Crystal record: Y2CuAl3 (P63/mmc)

The starting structure is a calculated one from the Alexandria database (agm002251269).

How was it computed?
r2SCAN: meta-GGA DFT (our DFT code), gave the structure
HSE06: hybrid DFT (our DFT code), at the r2SCAN geometry
PBEsol: plane-wave DFT (our DFT code), relaxed for itself
SevenNet-l3i5: machine-learned potential, relaxed for itself

Computing times, on virtual CPUs of a shared AMD EPYC server
Method | k-points | One run
r2SCAN (our DFT code) | 7×7×4 | 45 s on 1 CPU
r2SCAN (VASP) | 7×7×4 | not given
PBEsol (our DFT code) | 7×7×4 | 28 s on 1 CPU
r2SCAN+D3(BJ)-ATM (our DFT code) | 7×7×4 | 32 s on 1 CPU
HSE06 (our DFT code) | 7×7×4 | 51 s on 6 CPUs
SevenNet-l3i5 | n/a | under 1 s on 1 CPU
One run is the wall time to compute the 12-atom cell from scratch, at fixed geometry with those k-points, plus any analysis of its bands, orbitals and charges, which differs between methods.

HSE06 tends to make a metal's bands too wide and its moments too large, so a GGA is often nearer to measurement. The density of states is a broadened average over interpolated bands, and can be 20% or more from the value at the Fermi level itself.

What does the calculation predict?
Formation energy (eV/atom): r2SCAN gives −0.511, PBEsol gives −0.480, SevenNet-l3i5 gives −0.489
Volume per atom (Å³): r2SCAN gives 19.22, PBEsol gives 18.81, SevenNet-l3i5 gives 19.48
Bulk modulus (GPa): PBEsol gives 86, SevenNet-l3i5 gives 74
Density of states within 0.4 eV of E_F (states/eV per atom): r2SCAN gives 0.58, HSE06 gives 0.48, PBEsol gives 0.64
Shear modulus (GPa): PBEsol gives 59, SevenNet-l3i5 gives 31
Debye temperature from elasticity (K): PBEsol gives 437, SevenNet-l3i5 gives 323
Highest phonon at Γ (cm⁻¹): PBEsol gives 373, SevenNet-l3i5 gives 306

It has no band gap in r2SCAN. It has none in HSE06 either.

What is known of its stability?
At 0 K, PBEsol finds no imaginary vibration at the zone centre.

Where are the atoms?
The crystal is hexagonal (P63/mmc). Its primitive cell in extended XYZ format, in Å:
12
Lattice="5.5418 0 0 -2.7709 4.7994 0 0 0 8.6715" pbc="T T T"
Al 2.771 3.198 2.168
Al 0 1.601 6.504
Al -1.384 3.999 6.504
Al 4.155 0.8 2.168
Al 1.386 0.8 2.168
Al 1.384 3.999 6.504
Cu 0 0 0
Cu 0 0 4.336
Y 0 3.2 0.593
Y 2.771 1.6 8.079
Y 2.771 1.6 4.929
Y 0 3.2 3.743